Relaxed structures: HfSnS2Se2

In HfSnS2Se2, every Hf atom was replaced by Ti, Zr or Mo. Each began in the structure of HfSnS2Se2, and the atoms and the lattice relaxed within its symmetry.

HfSnS2Se2 (C2/m), relaxed in r2SCAN+rVV10 (our DFT code):
{"group": "C2/m", "cell": {"a": 13.879, "b": 3.709, "c": 6.464, "beta": 117.18}, "sites": [["Hf", "2d", 0, 0.5, 0.5], ["S", "4i", 0.1157, 0.5, 0.2822], ["Se", "4i", 0.1301, 0, 0.789], ["Sn", "2a", 0, 0, 0]]}

HfSnS2Se2 (C2/m), relaxed in rVV10 (our DFT code):
{"group": "C2/m", "cell": {"a": 13.718, "b": 3.762, "c": 6.627, "beta": 118.16}, "sites": [["Hf", "2d", 0, 0.5, 0.5], ["S", "4i", 0.1196, 0.5, 0.2934], ["Se", "4i", 0.1352, 0, 0.7907], ["Sn", "2a", 0, 0, 0]]}

HfSnS2Se2 (C2/m), relaxed in LDA (VASP):
{"group": "C2/m", "cell": {"a": 13.395, "b": 3.626, "c": 6.455, "beta": 118.47}, "sites": [["Hf", "2d", 0, 0.5, 0.5], ["S", "4i", 0.1213, 0.5, 0.2958], ["Se", "4i", 0.1372, 0, 0.7946], ["Sn", "2a", 0, 0, 0]]}

HfSnS2Se2 (C2/m), relaxed in vdW-DF3-opt2 (Quantum ESPRESSO):
{"group": "C2/m", "cell": {"a": 13.68, "b": 3.688, "c": 6.529, "beta": 117.94}, "sites": [["Hf", "2d", 0, 0.5, 0.5], ["S", "4i", 0.1195, 0.5, 0.2931], ["Se", "4i", 0.1347, 0, 0.7907], ["Sn", "2a", 0, 0, 0]]}

TiSnS2Se2 (C2/m), relaxed in r2SCAN+rVV10 (our DFT code):
{"group": "C2/m", "cell": {"a": 13.574, "b": 3.585, "c": 6.378, "beta": 117.96}, "sites": [["S", "4i", 0.117, 0.5, 0.9335], ["Se", "4i", 0.1304, 0, 0.477], ["Sn", "2a", 0, 0, 0], ["Ti", "2d", 0, 0.5, 0.5]]}

TiSnS2Se2 (C2/m), relaxed in rVV10 (our DFT code):
{"group": "C2/m", "cell": {"a": 13.443, "b": 3.659, "c": 6.503, "beta": 118.73}, "sites": [["S", "4i", 0.1203, 0.5, 0.9297], ["Se", "4i", 0.1346, 0, 0.4833], ["Sn", "2a", 0, 0, 0], ["Ti", "2d", 0, 0.5, 0.5]]}

TiSnS2Se2 (C2/m), relaxed in vdW-DF3-opt2 (Quantum ESPRESSO):
{"group": "C2/m", "cell": {"a": 13.347, "b": 3.586, "c": 6.419, "beta": 118.63}, "sites": [["S", "4i", 0.121, 0.5, 0.9313], ["Se", "4i", 0.1347, 0, 0.4832], ["Sn", "2a", 0, 0, 0], ["Ti", "2d", 0, 0.5, 0.5]]}

TiSnS2Se2 (C2/m), relaxed in LDA (SIESTA):
{"group": "C2/m", "cell": {"a": 12.813, "b": 3.551, "c": 6.372, "beta": 119.51}, "sites": [["S", "4i", 0.127, 0.5, 0.3187], ["Se", "4i", 0.1399, 0, 0.7881], ["Sn", "2a", 0, 0, 0], ["Ti", "2d", 0, 0.5, 0.5]]}

ZrSnS2Se2 (C2/m), relaxed in rVV10 (our DFT code):
{"group": "C2/m", "cell": {"a": 13.722, "b": 3.769, "c": 6.661, "beta": 118.38}, "sites": [["S", "4i", 0.1201, 0.5, 0.2914], ["Se", "4i", 0.1364, 0, 0.7935], ["Sn", "2a", 0, 0, 0], ["Zr", "2d", 0, 0.5, 0.5]]}

ZrSnS2Se2 (C2/m), relaxed in vdW-DF3-opt2 (Quantum ESPRESSO):
{"group": "C2/m", "cell": {"a": 13.662, "b": 3.7, "c": 6.568, "beta": 118.25}, "sites": [["S", "4i", 0.1203, 0.5, 0.2912], ["Se", "4i", 0.1363, 0, 0.7945], ["Sn", "2a", 0, 0, 0], ["Zr", "2d", 0, 0.5, 0.5]]}

ZrSnS2Se2 (C2/m), relaxed in LDA (SIESTA):
{"group": "C2/m", "cell": {"a": 13.195, "b": 3.661, "c": 6.485, "beta": 118.82}, "sites": [["S", "4i", 0.1254, 0.5, 0.2978], ["Se", "4i", 0.1409, 0, 0.7967], ["Sn", "2a", 0, 0, 0], ["Zr", "2d", 0, 0.5, 0.5]]}

MoSnS2Se2 (C2/m), unstable to distortion according to a learned potential, relaxed in rVV10 (our DFT code):
{"group": "C2/m", "cell": {"a": 13.037, "b": 3.612, "c": 6.758, "beta": 119.62}, "sites": [["Mo", "2d", 0, 0.5, 0.5], ["S", "4i", 0.122, 0.5, 0.3274], ["Se", "4i", 0.139, 0, 0.7885], ["Sn", "2a", 0, 0, 0]]}

MoSnS2Se2 (C2/m), unstable to distortion according to a learned potential, relaxed in LDA (VASP):
{"group": "C2/m", "cell": {"a": 12.531, "b": 3.461, "c": 6.612, "beta": 120.27}, "sites": [["Mo", "2d", 0, 0.5, 0.5], ["S", "4i", 0.1263, 0.5, 0.3322], ["Se", "4i", 0.143, 0, 0.7955], ["Sn", "2a", 0, 0, 0]]}

MoSnS2Se2 (C2/m), unstable to distortion according to a learned potential, relaxed in vdW-DF3-opt2 (Quantum ESPRESSO):
{"group": "C2/m", "cell": {"a": 12.858, "b": 3.528, "c": 6.673, "beta": 119.51}, "sites": [["Mo", "2d", 0, 0.5, 0.5], ["S", "4i", 0.1235, 0.5, 0.3283], ["Se", "4i", 0.1396, 0, 0.79], ["Sn", "2a", 0, 0, 0]]}

MoSnS2Se2 (C2/m), held on the lattice of HfSnS2Se2, relaxed in r2SCAN+rVV10 (our DFT code):
{"group": "C2/m", "cell": {"a": 13.879, "b": 3.709, "c": 6.465, "beta": 117.16}, "sites": [["Mo", "2d", 0, 0.5, 0.5], ["S", "4i", 0.1096, 0.5, 0.306], ["Se", "4i", 0.1243, 0, 0.7761], ["Sn", "2a", 0, 0, 0]]}

MoSnS2Se2 (C2/m), held on the lattice of HfSnS2Se2, relaxed in rVV10 (our DFT code):
{"group": "C2/m", "cell": {"a": 13.719, "b": 3.762, "c": 6.627, "beta": 118.16}, "sites": [["Mo", "2d", 0, 0.5, 0.5], ["S", "4i", 0.1139, 0.5, 0.3166], ["Se", "4i", 0.1297, 0, 0.7788], ["Sn", "2a", 0, 0, 0]]}

MoSnS2Se2 (C2/m), held on the lattice of HfSnS2Se2, relaxed in vdW-DF3-opt2 (Quantum ESPRESSO):
{"group": "C2/m", "cell": {"a": 13.681, "b": 3.688, "c": 6.53, "beta": 117.94}, "sites": [["Mo", "2d", 0, 0.5, 0.5], ["S", "4i", 0.1139, 0.5, 0.316], ["Se", "4i", 0.1284, 0, 0.7789], ["Sn", "2a", 0, 0, 0]]}

MoSnS2Se2 (C2/m), held on the lattice of HfSnS2Se2, relaxed in LDA (SIESTA):
{"group": "C2/m", "cell": {"a": 13.163, "b": 3.648, "c": 6.453, "beta": 118.79}, "sites": [["Mo", "2d", 0, 0.5, 0.5], ["S", "4i", 0.1195, 0.5, 0.3225], ["Se", "4i", 0.1345, 0, 0.785], ["Sn", "2a", 0, 0, 0]]}
